Relaxed structures: Ga4PAs2Sb

Biaxial strain was applied to Ga4PAs2Sb in the (100) plane. Positive strain is tensile. Indices refer to the conventional cell of the ordered crystal (Pm). On the hexagonal axes of the simpler crystal in which P and Sb aren't told apart, (100) is of the type {0001}. The atoms and the rest of the lattice relaxed, so that the only stress is the imposed one.

Ga4PAs2Sb (Pm), relaxed in PBEsol (VASP):
{"group": "Pm", "cell": {"a": 7.009, "b": 4.043, "c": 7.016, "beta": 109.47}, "sites": [["As", "1a", 0.6249, 0, 0.8742], ["As", "1b", 0.6257, 0.5, 0.3746], ["Ga", "1a", 0.4933, 0, 0.4956], ["Ga", "1a", 0.9932, 0, 0.0185], ["Ga", "1b", 0, 0.5, 0.4822], ["Ga", "1b", 0.5134, 0.5, 0.0052], ["P", "1a", 0.1248, 0, 0.3754], ["Sb", "1b", 0.1246, 0.5, 0.8744]]}

Ga4PAs2Sb (Pm), -0.5% biaxial strain in the (100) plane, relaxed in PBEsol (VASP):
{"group": "Pm", "cell": {"a": 6.981, "b": 4.023, "c": 7.021, "beta": 109.34}, "sites": [["As", "1a", 0.874, 0, 0.6252], ["As", "1b", 0.3751, 0.5, 0.6263], ["Ga", "1a", 0.0181, 0, 0.9923], ["Ga", "1a", 0.4952, 0, 0.4926], ["Ga", "1b", 0.0053, 0.5, 0.5132], ["Ga", "1b", 0.4821, 0.5, 0.9997], ["P", "1a", 0.3754, 0, 0.1251], ["Sb", "1b", 0.8747, 0.5, 0.1255]]}

Ga4PAs2Sb (Pm), -1% biaxial strain in the (100) plane, relaxed in PBEsol (VASP):
{"group": "Pm", "cell": {"a": 6.946, "b": 4.002, "c": 7.033, "beta": 109.21}, "sites": [["As", "1a", 0.8738, 0, 0.6256], ["As", "1b", 0.3756, 0.5, 0.627], ["Ga", "1a", 0.0178, 0, 0.9914], ["Ga", "1a", 0.4948, 0, 0.4919], ["Ga", "1b", 0.0054, 0.5, 0.513], ["Ga", "1b", 0.482, 0.5, 0.9994], ["P", "1a", 0.3755, 0, 0.1253], ["Sb", "1b", 0.8751, 0.5, 0.1264]]}

Ga4PAs2Sb (Pm), -1.5% biaxial strain in the (100) plane, relaxed in PBEsol (VASP):
{"group": "Pm", "cell": {"a": 6.911, "b": 3.982, "c": 7.045, "beta": 109.07}, "sites": [["As", "1a", 0.8738, 0, 0.6259], ["As", "1b", 0.3762, 0.5, 0.6277], ["Ga", "1a", 0.0173, 0, 0.9905], ["Ga", "1a", 0.4945, 0, 0.4912], ["Ga", "1b", 0.0056, 0.5, 0.5127], ["Ga", "1b", 0.4818, 0.5, 0.9991], ["P", "1a", 0.3754, 0, 0.1256], ["Sb", "1b", 0.8753, 0.5, 0.1274]]}

Ga4PAs2Sb (Pm), -1.5% biaxial strain in the (100) plane, relaxed in r2SCAN (VASP):
{"group": "Pm", "cell": {"a": 6.923, "b": 3.991, "c": 7.055, "beta": 109.11}, "sites": [["As", "1a", 0.8736, 0, 0.6261], ["As", "1b", 0.3752, 0.5, 0.6273], ["Ga", "1a", 0.017, 0, 0.9909], ["Ga", "1a", 0.4944, 0, 0.4918], ["Ga", "1b", 0.0043, 0.5, 0.5127], ["Ga", "1b", 0.4834, 0.5, 0.9989], ["P", "1a", 0.3756, 0, 0.1251], ["Sb", "1b", 0.8765, 0.5, 0.1272]]}

Ga4PAs2Sb (Pm), -1.5% biaxial strain in the (100) plane, other dimensions held, relaxed in PBEsol (VASP):
{"group": "Pm", "cell": {"a": 6.911, "b": 3.982, "c": 6.998, "beta": 109.2}, "sites": [["As", "1a", 0.8735, 0, 0.6254], ["As", "1b", 0.3758, 0.5, 0.6272], ["Ga", "1a", 0.0179, 0, 0.9912], ["Ga", "1a", 0.4947, 0, 0.4918], ["Ga", "1b", 0.0054, 0.5, 0.513], ["Ga", "1b", 0.4819, 0.5, 0.9994], ["P", "1a", 0.3757, 0, 0.1255], ["Sb", "1b", 0.875, 0.5, 0.1264]]}
